Relaxed structures: Li2Ta2SeS3

In Li2Ta2SeS3, every S atom was replaced by O or Te. Each began in the structure of Li2Ta2SeS3, and the atoms and the lattice relaxed within its symmetry.

Li2Ta2SeS3 (P3m1), relaxed in LDA (Quantum ESPRESSO):
{"group": "P3m1", "cell": {"a": 3.325, "c": 12.85}, "sites": [["Li", "1a", 0, 0, 0.4891], ["Li", "1a", 0, 0, 0.9995], ["S", "1b", "1/3", "2/3", 0.6113], ["S", "1c", "2/3", "1/3", 0.1219], ["S", "1c", "2/3", "1/3", 0.363], ["Se", "1b", "1/3", "2/3", 0.8633], ["Ta", "1a", 0, 0, 0.2426], ["Ta", "1a", 0, 0, 0.7312]]}

Li2Ta2SeS3 (P3m1), relaxed in HSE06 (VASP):
{"group": "P3m1", "cell": {"a": 3.361, "c": 13.08}, "sites": [["Li", "1a", 0, 0, 0.4893], ["Li", "1a", 0, 0, 0.9995], ["S", "1b", "1/3", "2/3", 0.6132], ["S", "1c", "2/3", "1/3", 0.1233], ["S", "1c", "2/3", "1/3", 0.3612], ["Se", "1b", "1/3", "2/3", 0.8616], ["Ta", "1a", 0, 0, 0.2424], ["Ta", "1a", 0, 0, 0.7317]]}

Li2Ta2SeO3 (P3m1), unstable to distortion according to a learned potential, relaxed in HSE06 (VASP):
{"group": "P3m1", "cell": {"a": 2.993, "c": 11.844}, "sites": [["Li", "1a", 0, 0, 0.0257], ["Li", "1a", 0, 0, 0.4833], ["O", "1b", "1/3", "2/3", 0.5949], ["O", "1c", "2/3", "1/3", 0.1385], ["O", "1c", "2/3", "1/3", 0.3594], ["Se", "1b", "1/3", "2/3", 0.8613], ["Ta", "1a", 0, 0, 0.2506], ["Ta", "1a", 0, 0, 0.7083]]}

Li2Ta2SeTe3 (P3m1), relaxed in LDA (Quantum ESPRESSO):
{"group": "P3m1", "cell": {"a": 3.624, "c": 14.285}, "sites": [["Li", "1a", 0, 0, 0.4915], ["Li", "1a", 0, 0, 0.9749], ["Se", "1b", "1/3", "2/3", 0.8646], ["Ta", "1a", 0, 0, 0.2363], ["Ta", "1a", 0, 0, 0.7542], ["Te", "1b", "1/3", "2/3", 0.6279], ["Te", "1c", "2/3", "1/3", 0.1106], ["Te", "1c", "2/3", "1/3", 0.3621]]}

Li2Ta2SeTe3 (P3m1), relaxed in r2SCAN (GPAW):
{"group": "P3m1", "cell": {"a": 3.694, "c": 14.592}, "sites": [["Li", "1a", 0, 0, 0.4909], ["Li", "1a", 0, 0, 0.9753], ["Se", "1b", "1/3", "2/3", 0.8625], ["Ta", "1a", 0, 0, 0.2367], ["Ta", "1a", 0, 0, 0.7532], ["Te", "1b", "1/3", "2/3", 0.6298], ["Te", "1c", "2/3", "1/3", 0.1138], ["Te", "1c", "2/3", "1/3", 0.3598]]}
